Computed properties of Sc8C2TeSeS2 (C2/m)

This crystal was derived from Y4CS2 (Cmmm) by replacing 50% of the S by Se in an ordered pattern, then replacing Y by Sc, then replacing 50% of the Se by Te in an ordered pattern.

The geometry is from r2SCAN (VASP, 520 eV cutoff) under symmetry constraints. Single-point runs followed with mTASK (VASP). Values from PBEsol (Quantum ESPRESSO) and the machine-learned potential MACE-MPA-0 follow a separate relaxation.

Computing times, on virtual CPUs of a shared Intel Xeon server
Method | k-points | One run
r2SCAN (VASP) | 6×6×6 | not given
PBEsol (Quantum ESPRESSO) | 6×6×6 | 3.9 min on 16 CPUs
mTASK (VASP) | 6×6×6 | not given
MACE-MPA-0 | n/a | under 1 s on 1 CPU
One run is the wall time to compute the 14-atom cell from scratch, at fixed geometry with those k-points, plus any analysis of its bands, orbitals and charges, which differs between methods.

The formation energy's elemental references include diamond-cubic C and the S8 molecule. mTASK is a more strongly nonlocal form of the meta-GGA TASK, made for the gaps of low-dimensional materials. The density of states is a broadened average over interpolated bands, and can be 20% or more from the value at the Fermi level itself.

The crystal is monoclinic (C2/m). Its primitive cell in fractional coordinates:
a, b, c = 7.267, 7.354, 7.554 Å; α, β, γ = 89.99°, 61.25°, 60.39°
C 0.25 0.5 0.5
C 0.75 0.5 0.5
Te 0.25 0.5 0
S 0.75 0.5 0
S 0.75 0 0.5
Se 0.25 0 0.5
Sc 0.305 0.7009 0.6891
Sc 0.7968 0.7041 0.7024
Sc 0.7032 0.2959 0.2976
Sc 0.195 0.2991 0.3109
Sc 0.2466 0.7233 0.2954
Sc 0.7348 0.7233 0.2954
Sc 0.2534 0.2767 0.7046
Sc 0.7652 0.2767 0.7046

Method | Formation energy (eV/atom) | Volume per atom (Å³) | Bulk modulus (GPa) | Density of states within 0.4 eV of E_F (states/eV per atom)
r2SCAN | −1.224 | 20.89 | n/a | 0.58
PBEsol | −1.124 | 20.17 | n/a | 0.59
MACE-MPA-0 | −1.071 | 20.97 | 63 | n/a
mTASK | n/a | n/a | n/a | 0.49

It has no band gap in r2SCAN, and the states at the Fermi level are mainly Sc d. r2SCAN in the program GPAW has no result, as it didn't converge within the allowed steps.

At 0 K, MACE-MPA-0 finds no imaginary vibration at the zone centre.